Relaxed structures: WMoSe4

Sheets with different numbers of (010) layers were taken from layered WMoSe4, stacked as in the bulk. Indices refer to the conventional cell of the ordered crystal (Pmmn). On the hexagonal axes of the simpler crystal in which Mo and W aren't told apart, (010) is of the type {0001}. Each sheet stands free in vacuum, and its atoms and in-plane lattice relaxed.

A sheet of WMoSe4 (Pmmn), 4 layers, relaxed in PBE+D3(BJ) (VASP):
24
Lattice="3.2815 0 0 0 5.6843 0 0 0 35.4954" pbc="T T F"
Se 0 0.475 6.463
Se 1.641 3.313 6.462
Mo 0 2.373 8.144
W 1.641 5.205 8.145
Se 0 0.476 9.826
Se 1.641 3.313 9.827
Se 0 2.37 12.865
Se 1.641 5.207 12.866
W 0 0.479 14.546
Mo 1.641 3.31 14.546
Se 0 2.37 16.228
Se 1.641 5.208 16.226
Se 0 0.477 19.269
Se 1.641 3.314 19.268
Mo 0 2.374 20.949
W 1.641 5.205 20.949
Se 0 0.477 22.629
Se 1.641 3.314 22.63
Se 0 2.371 25.669
Se 1.641 5.209 25.67
W 0 0.48 27.351
Mo 1.641 3.312 27.351
Se 0 2.371 29.033
Se 1.641 5.209 29.032
